Relaxed structures: GaVO4

A uniaxial stress strained GaVO4 along [100]. Positive strain is tensile. The atoms and the rest of the lattice relaxed, so that the only stress is the imposed one.

GaVO4 (Cmcm), relaxed in HSE06 (VASP):
{"group": "Cmcm", "cell": {"a": 5.568, "b": 8.239, "c": 6.058}, "sites": [["Ga", "4a", 0, 0, 0], ["O", "8f", 0, 0.237, 0.5335], ["O", "8g", 0.2341, 0.0233, 0.25], ["V", "4c", 0, 0.3565, 0.75]]}

GaVO4 (Cmcm), relaxed in PBEsol (VASP):
{"group": "Cmcm", "cell": {"a": 5.583, "b": 8.208, "c": 6.036}, "sites": [["Ga", "4a", 0, 0, 0], ["O", "8f", 0, 0.2381, 0.5296], ["O", "8g", 0.2338, 0.0204, 0.25], ["V", "4c", 0, 0.3584, 0.75]]}

GaVO4 (Cmcm), -1.5% uniaxial strain along [100], relaxed in HSE06 (VASP):
{"group": "Cmcm", "cell": {"a": 5.485, "b": 8.302, "c": 6.081}, "sites": [["Ga", "4a", 0, 0, 0], ["O", "8f", 0, 0.235, 0.534], ["O", "8g", 0.235, 0.0239, 0.25], ["V", "4c", 0, 0.3534, 0.75]]}

GaVO4 (Cmcm), -1.5% uniaxial strain along [100], relaxed in PBEsol (VASP):
{"group": "Cmcm", "cell": {"a": 5.499, "b": 8.274, "c": 6.058}, "sites": [["Ga", "4a", 0, 0, 0], ["O", "8f", 0, 0.2361, 0.53], ["O", "8g", 0.2347, 0.0211, 0.25], ["V", "4c", 0, 0.3552, 0.75]]}

GaVO4 (Cmcm), -1.5% uniaxial strain along [100], relaxed in r2SCAN (VASP):
{"group": "Cmcm", "cell": {"a": 5.503, "b": 8.268, "c": 6.058}, "sites": [["Ga", "4a", 0, 0, 0], ["O", "8f", 0, 0.2361, 0.5296], ["O", "8g", 0.2349, 0.021, 0.25], ["V", "4c", 0, 0.3551, 0.75]]}

GaVO4 (Cmcm), -0.75% uniaxial strain along [100], relaxed in HSE06 (VASP):
{"group": "Cmcm", "cell": {"a": 5.526, "b": 8.27, "c": 6.069}, "sites": [["Ga", "4a", 0, 0, 0], ["O", "8f", 0, 0.236, 0.5337], ["O", "8g", 0.2346, 0.0236, 0.25], ["V", "4c", 0, 0.355, 0.75]]}

GaVO4 (Cmcm), -0.75% uniaxial strain along [100], relaxed in PBEsol (VASP):
{"group": "Cmcm", "cell": {"a": 5.541, "b": 8.241, "c": 6.047}, "sites": [["Ga", "4a", 0, 0, 0], ["O", "8f", 0, 0.2371, 0.5298], ["O", "8g", 0.2342, 0.0208, 0.25], ["V", "4c", 0, 0.3568, 0.75]]}

GaVO4 (Cmcm), -0.75% uniaxial strain along [100], relaxed in r2SCAN (VASP):
{"group": "Cmcm", "cell": {"a": 5.544, "b": 8.235, "c": 6.047}, "sites": [["Ga", "4a", 0, 0, 0], ["O", "8f", 0, 0.237, 0.5293], ["O", "8g", 0.2344, 0.0207, 0.25], ["V", "4c", 0, 0.3567, 0.75]]}

GaVO4 (Cmcm), +0.75% uniaxial strain along [100], relaxed in HSE06 (VASP):
{"group": "Cmcm", "cell": {"a": 5.61, "b": 8.206, "c": 6.048}, "sites": [["Ga", "4a", 0, 0, 0], ["O", "8f", 0, 0.238, 0.5333], ["O", "8g", 0.2337, 0.023, 0.25], ["V", "4c", 0, 0.3582, 0.75]]}

GaVO4 (Cmcm), +0.75% uniaxial strain along [100], relaxed in PBEsol (VASP):
{"group": "Cmcm", "cell": {"a": 5.625, "b": 8.174, "c": 6.026}, "sites": [["Ga", "4a", 0, 0, 0], ["O", "8f", 0, 0.2391, 0.5294], ["O", "8g", 0.2333, 0.0201, 0.25], ["V", "4c", 0, 0.3601, 0.75]]}

GaVO4 (Cmcm), +0.75% uniaxial strain along [100], relaxed in r2SCAN (VASP):
{"group": "Cmcm", "cell": {"a": 5.628, "b": 8.169, "c": 6.026}, "sites": [["Ga", "4a", 0, 0, 0], ["O", "8f", 0, 0.239, 0.529], ["O", "8g", 0.2335, 0.0202, 0.25], ["V", "4c", 0, 0.3599, 0.75]]}

GaVO4 (Cmcm), +1.5% uniaxial strain along [100], relaxed in HSE06 (VASP):
{"group": "Cmcm", "cell": {"a": 5.652, "b": 8.173, "c": 6.037}, "sites": [["Ga", "4a", 0, 0, 0], ["O", "8f", 0, 0.239, 0.5332], ["O", "8g", 0.2332, 0.0227, 0.25], ["V", "4c", 0, 0.3598, 0.75]]}

GaVO4 (Cmcm), +1.5% uniaxial strain along [100], relaxed in PBEsol (VASP):
{"group": "Cmcm", "cell": {"a": 5.667, "b": 8.139, "c": 6.015}, "sites": [["Ga", "4a", 0, 0, 0], ["O", "8f", 0, 0.2402, 0.5293], ["O", "8g", 0.2327, 0.0198, 0.25], ["V", "4c", 0, 0.3618, 0.75]]}

GaVO4 (Cmcm), +1.5% uniaxial strain along [100], relaxed in r2SCAN (VASP):
{"group": "Cmcm", "cell": {"a": 5.67, "b": 8.132, "c": 6.016}, "sites": [["Ga", "4a", 0, 0, 0], ["O", "8f", 0, 0.2402, 0.5288], ["O", "8g", 0.2329, 0.0198, 0.25], ["V", "4c", 0, 0.3618, 0.75]]}

GaVO4 (Cmcm), +1.5% uniaxial strain along [100], other dimensions held, relaxed in HSE06 (VASP):
{"group": "Cmcm", "cell": {"a": 5.652, "b": 8.239, "c": 6.058}, "sites": [["Ga", "4a", 0, 0, 0], ["O", "8f", 0, 0.2375, 0.5346], ["O", "8g", 0.2334, 0.0243, 0.25], ["V", "4c", 0, 0.3582, 0.75]]}

GaVO4 (Cmcm), +1.5% uniaxial strain along [100], other dimensions held, relaxed in PBEsol (VASP):
{"group": "Cmcm", "cell": {"a": 5.667, "b": 8.208, "c": 6.036}, "sites": [["Ga", "4a", 0, 0, 0], ["O", "8f", 0, 0.2386, 0.5308], ["O", "8g", 0.2329, 0.0216, 0.25], ["V", "4c", 0, 0.3601, 0.75]]}

GaVO4 (Cmcm), +1.5% uniaxial strain along [100], other dimensions held, relaxed in r2SCAN (VASP):
{"group": "Cmcm", "cell": {"a": 5.67, "b": 8.202, "c": 6.036}, "sites": [["Ga", "4a", 0, 0, 0], ["O", "8f", 0, 0.2385, 0.5303], ["O", "8g", 0.2332, 0.0215, 0.25], ["V", "4c", 0, 0.3599, 0.75]]}
